Relaxed structures: RbI

Hydrostatic pressure was applied to RbI. The atoms and the lattice relaxed at each pressure.

RbI (Fm-3m), relaxed in MS2 (GPAW):
{"group": "Fm-3m", "cell": {"a": 7.421}, "sites": [["I", "4b", 0, 0, 0.5], ["Rb", "4a", 0, 0, 0]]}

RbI (Fm-3m), at 0.5 GPa, relaxed in r2SCAN (VASP):
{"group": "Fm-3m", "cell": {"a": 7.304}, "sites": [["I", "4b", 0, 0, 0.5], ["Rb", "4a", 0, 0, 0]]}

RbI (Fm-3m), at 0.5 GPa, relaxed in RPBE (GPAW):
{"group": "Fm-3m", "cell": {"a": 7.587}, "sites": [["I", "4b", 0, 0, 0.5], ["Rb", "4a", 0, 0, 0]]}

RbI (Fm-3m), at 0.5 GPa, relaxed in MS2 (GPAW):
{"group": "Fm-3m", "cell": {"a": 7.316}, "sites": [["I", "4b", 0, 0, 0.5], ["Rb", "4a", 0, 0, 0]]}

RbI (Fm-3m), at 0.5 GPa, relaxed in PBE (CP2K):
{"group": "Fm-3m", "cell": {"a": 7.386}, "sites": [["I", "4b", 0, 0, 0.5], ["Rb", "4a", 0, 0, 0]]}

RbI (Fm-3m), at 1 GPa, relaxed in r2SCAN (VASP):
{"group": "Fm-3m", "cell": {"a": 7.222}, "sites": [["I", "4b", 0, 0, 0.5], ["Rb", "4a", 0, 0, 0]]}

RbI (Fm-3m), at 1 GPa, relaxed in RPBE (GPAW):
{"group": "Fm-3m", "cell": {"a": 7.469}, "sites": [["I", "4b", 0, 0, 0.5], ["Rb", "4a", 0, 0, 0]]}

RbI (Fm-3m), at 1 GPa, relaxed in MS2 (GPAW):
{"group": "Fm-3m", "cell": {"a": 7.232}, "sites": [["I", "4b", 0, 0, 0.5], ["Rb", "4a", 0, 0, 0]]}

RbI (Fm-3m), at 1.5 GPa, relaxed in r2SCAN (VASP):
{"group": "Fm-3m", "cell": {"a": 7.151}, "sites": [["I", "4b", 0, 0, 0.5], ["Rb", "4a", 0, 0, 0]]}

RbI (Fm-3m), at 1.5 GPa, relaxed in RPBE (GPAW):
{"group": "Fm-3m", "cell": {"a": 7.372}, "sites": [["I", "4b", 0, 0, 0.5], ["Rb", "4a", 0, 0, 0]]}

RbI (Fm-3m), at 1.5 GPa, relaxed in MS2 (GPAW):
{"group": "Fm-3m", "cell": {"a": 7.159}, "sites": [["I", "4b", 0, 0, 0.5], ["Rb", "4a", 0, 0, 0]]}

RbI (Fm-3m), at 1.5 GPa, relaxed in PBE (CP2K):
{"group": "Fm-3m", "cell": {"a": 7.212}, "sites": [["I", "4b", 0, 0, 0.5], ["Rb", "4a", 0, 0, 0]]}
